Relaxed structures: ScInN2

One point defect at a time was put into ScInN2: In-on-Sc antisite; N interstitial; In interstitial. The perfect cell has 32 atoms. Its lattice was held, and the atoms relaxed.

A neutral In-on-Sc antisite in ScInN2 (P-6m2), 32-atom cell, relaxed in PBEsol (VASP):
{"group": "P-6m2", "cell": {"a": 7.445, "c": 9.293}, "sites": [["In", "1a", 0, 0, 0], ["In", "2h", "1/3", "2/3", 0.2507], ["In", "6n", 0.3348, 0.1674, 0.2512], ["N", "1c", "1/3", "2/3", 0], ["N", "1d", "1/3", "2/3", 0.5], ["N", "2g", 0, 0, 0.2533], ["N", "3j", 0.3408, 0.1704, 0], ["N", "3k", 0.3338, 0.1669, 0.5], ["N", "6n", 0.0007, 0.5004, 0.2507], ["Sc", "1b", 0, 0, 0.5], ["Sc", "3j", 0.0018, 0.5009, 0], ["Sc", "3k", 0.0004, 0.5002, 0.5]]}

A neutral N interstitial in ScInN2 (P-6m2), 32-atom cell, spin-polarized, relaxed in PBEsol (VASP):
33
Lattice="0 6.4477 3.7226 0 -6.4477 3.7226 9.2929 0 0" pbc="T T T"
Sc 0.022 -1.15 1.705
Sc 4.669 -1.107 1.828
In 2.325 -3.263 1.949
In 7.012 -3.263 1.949
N 4.669 -3.247 1.923
N 2.349 -1.105 1.851
N 6.989 -1.105 1.851
N 4.669 3.266 1.889
N 0.022 -3.294 2.004
N 0.022 0.726 2.485
N 0.022 0.054 3.649
N 4.669 0.047 3.661
In 2.454 0.05 3.656
In 6.883 0.05 3.656
Sc 4.669 2.212 3.744
Sc 0.022 2.34 3.72
N 4.669 6.42 3.71
Sc 0.022 -4.36 3.849
N 2.351 -4.335 3.806
Sc 4.669 -4.317 3.775
N 6.986 -4.335 3.806
N 2.349 2.191 3.754
N 6.989 2.191 3.754
Sc 0.022 -0.997 5.469
N 2.376 -1.017 5.505
N 6.961 -1.017 5.505
In 2.331 -3.173 5.607
In 7.006 -3.173 5.607
N 0.022 -3.04 5.599
Sc 4.669 -1.05 5.562
N 0.022 -0.087 7.304
In 2.331 -0.027 7.423
In 7.006 -0.027 7.423

A neutral In interstitial in ScInN2 (P-6m2), 32-atom cell, relaxed in PBEsol (VASP):
33
Lattice="0 6.4477 3.7226 0 -6.4477 3.7226 9.2929 0 0" pbc="T T T"
N 9.281 -0.172 0.144
N 4.758 -0.012 0.055
In 7.022 -0.02 0.084
In 2.351 -3.181 1.918
N 4.691 -3.242 1.918
Sc 8.974 -1.4 1.923
N 6.917 -1.195 1.923
Sc 4.699 -1.1 1.921
N 2.448 -1.021 1.923
In 1.061 0.767 1.918
In 2.401 3.23 1.912
N 4.711 3.235 1.914
In 7.006 3.268 1.913
N 2.442 -4.297 3.728
N 9.28 -0.16 3.698
N 7.02 2.129 3.735
Sc 4.666 -4.291 3.79
N 7.02 -4.327 3.818
Sc 9.211 -4.233 3.793
N 4.757 -0.004 3.784
In 7.022 -0.012 3.756
N 2.442 2.162 3.824
Sc 4.666 2.163 3.764
Sc 9.212 2.221 3.761
In 2.579 -0.029 3.936
N 9.25 -3.051 5.632
N 2.339 -1.135 5.639
Sc 4.851 -1.095 5.64
Sc 0.04 -1.02 5.641
N 6.985 -1.028 5.64
N 0.032 3.074 5.64
In 6.884 3.072 5.64
In 2.58 -0.043 7.352
